CuAgC8As6 (Cm)

CuAgC8As6 was built from AgC4N3 (Ima2) by replacing 50% of the Ag by Cu in an ordered pattern, then replacing N by As.

r2SCAN+D3(BJ): meta-GGA DFT (VASP), gave the structure

Computing times, on virtual CPUs of a shared Intel Xeon server
Method | k-points | One run
r2SCAN+D3(BJ) (VASP) | 5×5×5 | not given
r2SCAN+D3(BJ) (GPAW) | 5×5×5 | 11 min on 8 CPUs
r2SCAN+rVV10 (VASP) | 5×5×5 | not given
One run is the wall time to compute the 16-atom cell from scratch, at fixed geometry with those k-points, plus any analysis of its bands, orbitals and charges, which differs between methods.

An atom moved by 1.5 Å as the cell relaxed, so its bonds may not be those that it was built with. The formation energy's elemental references include diamond-cubic C. The density of states is a broadened average over interpolated bands, and can be 20% or more from the value at the Fermi level itself.

The crystal is monoclinic (Cm). Its primitive cell in POSCAR format:
CuAgC8As6
1.0
-3.7194 5.3395 2.8804
3.7194 -5.5264 3.2171
3.7194 5.5264 -3.2171
C As Cu Ag
8 6 1 1
Direct
0.3999 0.7275 0.1724
0.5035 0.1958 0.8076
0.6725 0.9311 0.2415
0.6577 0.3989 0.7588
0.7856 0.172 0.4602
0.6866 0.2981 0.542
0.7856 0.8253 0.1135
0.6866 0.6446 0.8885
0.1984 0.9077 0.7908
0.1699 0.4532 0.2166
0.0146 0.8759 0.2958
0.5152 0.6565 0.7099
0.0146 0.2188 0.6386
0.5152 0.3053 0.3587
0.3023 0.802 0.0003
0.7791 0.2744 0.0048

Formation energy (eV/atom): r2SCAN+D3(BJ) gives 0.692
Volume per atom (Å³): r2SCAN+D3(BJ) gives 15.39
Density of states within 0.4 eV of E_F (states/eV per atom): r2SCAN+D3(BJ) gives 0.23

It has no band gap in r2SCAN+D3(BJ), and the states at the Fermi level are mainly As p and C p.

In r2SCAN+D3(BJ) it is unstable against its elements.